Relaxed structures: HfZrSi2O8

In HfZrSi2O8, a fraction x of the Si atoms was replaced by Ge. Every composition used one cell of 12 atoms with 2 of these sites, and the atoms and the lattice relaxed.

HfZrSiGeO8 (I-4m2), relaxed in PBEsol (GPAW):
{"group": "I-4m2", "cell": {"a": 6.664, "c": 6.127}, "sites": [["Ge", "2d", 0, 0.5, 0.75], ["Hf", "2a", 0, 0, 0], ["O", "8i", 0, 0.1829, 0.3188], ["O", "8i", 0, 0.3105, 0.9488], ["Si", "2b", 0, 0, 0.5], ["Zr", "2c", 0, 0.5, 0.25]]}
